Relaxed structures: RuCoNiSi6

In RuCoNiSi6, every Ru atom was replaced by Ir or Pt. Each began in the structure of RuCoNiSi6, and the atoms and the lattice relaxed within its symmetry.

RuCoNiSi6 (I4mm), unstable to distortion according to a learned potential, relaxed in PBE (VASP):
{"group": "I4mm", "cell": {"a": 3.826, "c": 16.894}, "sites": [["Co", "2a", 0, 0, 0.3387], ["Ni", "2a", 0, 0, 0.9951], ["Ru", "2a", 0, 0, 0.6656], ["Si", "4b", 0, 0.5, 0.0765], ["Si", "4b", 0, 0.5, 0.2588], ["Si", "4b", 0, 0.5, 0.415]]}

RuCoNiSi6 (I4mm), unstable to distortion according to a learned potential, relaxed in SCAN (VASP):
{"group": "I4mm", "cell": {"a": 3.802, "c": 16.498}, "sites": [["Co", "2a", 0, 0, 0.3385], ["Ni", "2a", 0, 0, 0.9958], ["Ru", "2a", 0, 0, 0.6655], ["Si", "4b", 0, 0.5, 0.077], ["Si", "4b", 0, 0.5, 0.258], ["Si", "4b", 0, 0.5, 0.4151]]}

RuCoNiSi6 (I4mm), unstable to distortion according to a learned potential, relaxed in BLYP (SIESTA):
{"group": "I4mm", "cell": {"a": 3.928, "c": 17.159}, "sites": [["Co", "2a", 0, 0, 0.3388], ["Ni", "2a", 0, 0, 0.9948], ["Ru", "2a", 0, 0, 0.6654], ["Si", "4b", 0, 0.5, 0.0767], ["Si", "4b", 0, 0.5, 0.2587], ["Si", "4b", 0, 0.5, 0.4151]]}

IrCoNiSi6 (I4mm), relaxed in SCAN (VASP):
{"group": "I4mm", "cell": {"a": 3.848, "c": 16.309}, "sites": [["Co", "2a", 0, 0, 0.3386], ["Ir", "2a", 0, 0, 0.6658], ["Ni", "2a", 0, 0, 0.9959], ["Si", "4b", 0, 0.5, 0.0768], ["Si", "4b", 0, 0.5, 0.2579], ["Si", "4b", 0, 0.5, 0.4151]]}

IrCoNiSi6 (I4mm), relaxed in BLYP (SIESTA):
{"group": "I4mm", "cell": {"a": 3.957, "c": 16.996}, "sites": [["Co", "2a", 0, 0, 0.3387], ["Ir", "2a", 0, 0, 0.6658], ["Ni", "2a", 0, 0, 0.9957], ["Si", "4b", 0, 0.5, 0.0768], ["Si", "4b", 0, 0.5, 0.2581], ["Si", "4b", 0, 0.5, 0.4149]]}

PtCoNiSi6 (I4mm), relaxed in SCAN (VASP):
{"group": "I4mm", "cell": {"a": 3.836, "c": 16.585}, "sites": [["Co", "2a", 0, 0, 0.3379], ["Ni", "2a", 0, 0, 0.9967], ["Pt", "2a", 0, 0, 0.6659], ["Si", "4b", 0, 0.5, 0.0751], ["Si", "4b", 0, 0.5, 0.2597], ["Si", "4b", 0, 0.5, 0.415]]}

PtCoNiSi6 (I4mm), relaxed in BLYP (SIESTA):
{"group": "I4mm", "cell": {"a": 3.964, "c": 17.27}, "sites": [["Co", "2a", 0, 0, 0.3381], ["Ni", "2a", 0, 0, 0.9962], ["Pt", "2a", 0, 0, 0.6665], ["Si", "4b", 0, 0.5, 0.0741], ["Si", "4b", 0, 0.5, 0.2608], ["Si", "4b", 0, 0.5, 0.4148]]}
